Relaxed structures: Ru2Al3

In Ru2Al3, one Al atom in 27 (next to 9 Al and 5 Ru) was replaced by Ga, Cd or In. All runs used one cell of 45 atoms, in which the atoms and the lattice relaxed.

Ru2Al3 (I4/mmm), relaxed in r2SCAN+D3(BJ):
{"group": "I4/mmm", "cell": {"a": 3.062, "c": 14.216}, "sites": [["Al", "2a", 0, 0, 0], ["Al", "4e", 0, 0, 0.1942], ["Ru", "4e", 0, 0, 0.3944]]}

Ga substituting for Al (next to 9 Al and 5 Ru) in Ru2Al3 (I4/mmm), 1 in 27, relaxed in r2SCAN:
{"group": "I4mm", "cell": {"a": 9.228, "c": 14.293}, "sites": [["Al", "2a", 0, 0, 0.1392], ["Al", "2a", 0, 0, 0.3331], ["Al", "8c", 0.1664, 0.1664, 0.6392], ["Al", "8c", 0.1668, 0.1668, 0.0271], ["Al", "8c", 0.1669, 0.1669, 0.8333], ["Al", "8d", 0, 0.3329, 0.1394], ["Al", "8d", 0, 0.3333, 0.3333], ["Al", "8d", 0, 0.3348, 0.5272], ["Ga", "2a", 0, 0, 0.5307], ["Ru", "2a", 0, 0, 0.729], ["Ru", "2a", 0, 0, 0.9389], ["Ru", "8c", 0.1665, 0.1665, 0.4391], ["Ru", "8c", 0.1667, 0.1667, 0.2277], ["Ru", "8d", 0, 0.3331, 0.9384], ["Ru", "8d", 0, 0.3333, 0.7274]]}

Ga substituting for Al (next to 9 Al and 5 Ru) in Ru2Al3 (I4/mmm), 1 in 27, relaxed in PBEsol:
{"group": "I4mm", "cell": {"a": 9.217, "c": 14.266}, "sites": [["Al", "2a", 0, 0, 0.1393], ["Al", "2a", 0, 0, 0.3331], ["Al", "8c", 0.1662, 0.1662, 0.6394], ["Al", "8c", 0.1668, 0.1668, 0.027], ["Al", "8c", 0.1669, 0.1669, 0.8334], ["Al", "8d", 0, 0.3329, 0.1396], ["Al", "8d", 0, 0.3333, 0.3333], ["Al", "8d", 0, 0.3348, 0.527], ["Ga", "2a", 0, 0, 0.5305], ["Ru", "2a", 0, 0, 0.7293], ["Ru", "2a", 0, 0, 0.9388], ["Ru", "8c", 0.1663, 0.1663, 0.439], ["Ru", "8c", 0.1668, 0.1668, 0.2279], ["Ru", "8d", 0, 0.3331, 0.9382], ["Ru", "8d", 0, 0.3333, 0.7275]]}

Ga substituting for Al (next to 9 Al and 5 Ru) in Ru2Al3 (I4/mmm), 1 in 27, relaxed in r2SCAN+D3(BJ):
{"group": "I4mm", "cell": {"a": 9.188, "c": 14.213}, "sites": [["Al", "2a", 0, 0, 0.4722], ["Al", "2a", 0, 0, 0.6665], ["Al", "8c", 0.1664, 0.1664, 0.9723], ["Al", "8c", 0.1668, 0.1668, 0.3607], ["Al", "8c", 0.1669, 0.1669, 0.1667], ["Al", "8d", 0, 0.3329, 0.4725], ["Al", "8d", 0, 0.3332, 0.6667], ["Al", "8d", 0, 0.3348, 0.8608], ["Ga", "2a", 0, 0, 0.8644], ["Ru", "2a", 0, 0, 0.0623], ["Ru", "2a", 0, 0, 0.2724], ["Ru", "8c", 0.1665, 0.1665, 0.7725], ["Ru", "8c", 0.1667, 0.1667, 0.561], ["Ru", "8d", 0, 0.3331, 0.2718], ["Ru", "8d", 0, 0.3333, 0.0607]]}

Cd substituting for Al (next to 9 Al and 5 Ru) in Ru2Al3 (I4/mmm), 1 in 27, relaxed in r2SCAN:
{"group": "I4mm", "cell": {"a": 9.235, "c": 14.416}, "sites": [["Al", "2a", 0, 0, 0.471], ["Al", "2a", 0, 0, 0.666], ["Al", "8c", 0.1674, 0.1674, 0.1681], ["Al", "8c", 0.1676, 0.1676, 0.9768], ["Al", "8c", 0.168, 0.168, 0.3604], ["Al", "8d", 0, 0.3318, 0.858], ["Al", "8d", 0, 0.3344, 0.6656], ["Al", "8d", 0, 0.3344, 0.472], ["Cd", "2a", 0, 0, 0.8717], ["Ru", "2a", 0, 0, 0.0698], ["Ru", "2a", 0, 0, 0.2752], ["Ru", "8c", 0.1665, 0.1665, 0.5596], ["Ru", "8c", 0.1694, 0.1694, 0.767], ["Ru", "8d", 0, 0.3333, 0.2723], ["Ru", "8d", 0, 0.3336, 0.0618]]}

Cd substituting for Al (next to 9 Al and 5 Ru) in Ru2Al3 (I4/mmm), 1 in 27, relaxed in PBEsol:
{"group": "I4mm", "cell": {"a": 9.221, "c": 14.392}, "sites": [["Al", "2a", 0, 0, 0.4711], ["Al", "2a", 0, 0, 0.666], ["Al", "8c", 0.1672, 0.1672, 0.977], ["Al", "8c", 0.1672, 0.1672, 0.1681], ["Al", "8c", 0.1682, 0.1682, 0.3604], ["Al", "8d", 0, 0.3315, 0.8578], ["Al", "8d", 0, 0.3343, 0.6655], ["Al", "8d", 0, 0.3344, 0.4721], ["Cd", "2a", 0, 0, 0.8716], ["Ru", "2a", 0, 0, 0.07], ["Ru", "2a", 0, 0, 0.2752], ["Ru", "8c", 0.1666, 0.1666, 0.5597], ["Ru", "8c", 0.1691, 0.1691, 0.7668], ["Ru", "8d", 0, 0.3333, 0.2721], ["Ru", "8d", 0, 0.3336, 0.062]]}

Cd substituting for Al (next to 9 Al and 5 Ru) in Ru2Al3 (I4/mmm), 1 in 27, relaxed in r2SCAN+D3(BJ):
{"group": "I4mm", "cell": {"a": 9.195, "c": 14.331}, "sites": [["Al", "2a", 0, 0, 0.4707], ["Al", "2a", 0, 0, 0.666], ["Al", "8c", 0.1674, 0.1674, 0.168], ["Al", "8c", 0.1676, 0.1676, 0.9763], ["Al", "8c", 0.168, 0.168, 0.3608], ["Al", "8d", 0, 0.3318, 0.8584], ["Al", "8d", 0, 0.3343, 0.4717], ["Al", "8d", 0, 0.3343, 0.6656], ["Cd", "2a", 0, 0, 0.872], ["Ru", "2a", 0, 0, 0.0698], ["Ru", "2a", 0, 0, 0.2752], ["Ru", "8c", 0.1665, 0.1665, 0.5596], ["Ru", "8c", 0.1693, 0.1693, 0.7672], ["Ru", "8d", 0, 0.3333, 0.2723], ["Ru", "8d", 0, 0.3335, 0.0617]]}

In substituting for Al (next to 9 Al and 5 Ru) in Ru2Al3 (I4/mmm), 1 in 27, relaxed in r2SCAN:
{"group": "I4mm", "cell": {"a": 9.247, "c": 14.398}, "sites": [["Al", "2a", 0, 0, 0.472], ["Al", "2a", 0, 0, 0.666], ["Al", "8c", 0.1662, 0.1662, 0.1671], ["Al", "8c", 0.1666, 0.1666, 0.3599], ["Al", "8c", 0.1706, 0.1706, 0.9763], ["Al", "8d", 0, 0.3332, 0.4726], ["Al", "8d", 0, 0.3339, 0.8591], ["Al", "8d", 0, 0.3343, 0.6662], ["In", "2a", 0, 0, 0.8683], ["Ru", "2a", 0, 0, 0.0643], ["Ru", "2a", 0, 0, 0.2729], ["Ru", "8c", 0.1658, 0.1658, 0.5611], ["Ru", "8c", 0.17, 0.17, 0.7686], ["Ru", "8d", 0, 0.333, 0.2719], ["Ru", "8d", 0, 0.3339, 0.0614]]}

In substituting for Al (next to 9 Al and 5 Ru) in Ru2Al3 (I4/mmm), 1 in 27, relaxed in PBEsol:
{"group": "I4mm", "cell": {"a": 9.235, "c": 14.371}, "sites": [["Al", "2a", 0, 0, 0.1388], ["Al", "2a", 0, 0, 0.3328], ["Al", "8c", 0.1661, 0.1661, 0.8337], ["Al", "8c", 0.1666, 0.1666, 0.0265], ["Al", "8c", 0.1703, 0.1703, 0.6431], ["Al", "8d", 0, 0.3333, 0.1394], ["Al", "8d", 0, 0.3337, 0.5256], ["Al", "8d", 0, 0.3343, 0.3329], ["In", "2a", 0, 0, 0.5349], ["Ru", "2a", 0, 0, 0.7311], ["Ru", "2a", 0, 0, 0.9395], ["Ru", "8c", 0.1658, 0.1658, 0.2279], ["Ru", "8c", 0.1699, 0.1699, 0.435], ["Ru", "8d", 0, 0.333, 0.9384], ["Ru", "8d", 0, 0.334, 0.7282]]}

In substituting for Al (next to 9 Al and 5 Ru) in Ru2Al3 (I4/mmm), 1 in 27, relaxed in r2SCAN+D3(BJ):
{"group": "I4mm", "cell": {"a": 9.209, "c": 14.314}, "sites": [["Al", "2a", 0, 0, 0.1384], ["Al", "2a", 0, 0, 0.3327], ["Al", "8c", 0.1662, 0.1662, 0.8337], ["Al", "8c", 0.1666, 0.1666, 0.0269], ["Al", "8c", 0.1706, 0.1706, 0.6426], ["Al", "8d", 0, 0.3332, 0.1389], ["Al", "8d", 0, 0.3338, 0.5261], ["Al", "8d", 0, 0.3343, 0.3329], ["In", "2a", 0, 0, 0.5353], ["Ru", "2a", 0, 0, 0.731], ["Ru", "2a", 0, 0, 0.9397], ["Ru", "8c", 0.1658, 0.1658, 0.2277], ["Ru", "8c", 0.17, 0.17, 0.4353], ["Ru", "8d", 0, 0.333, 0.9386], ["Ru", "8d", 0, 0.3339, 0.7279]]}
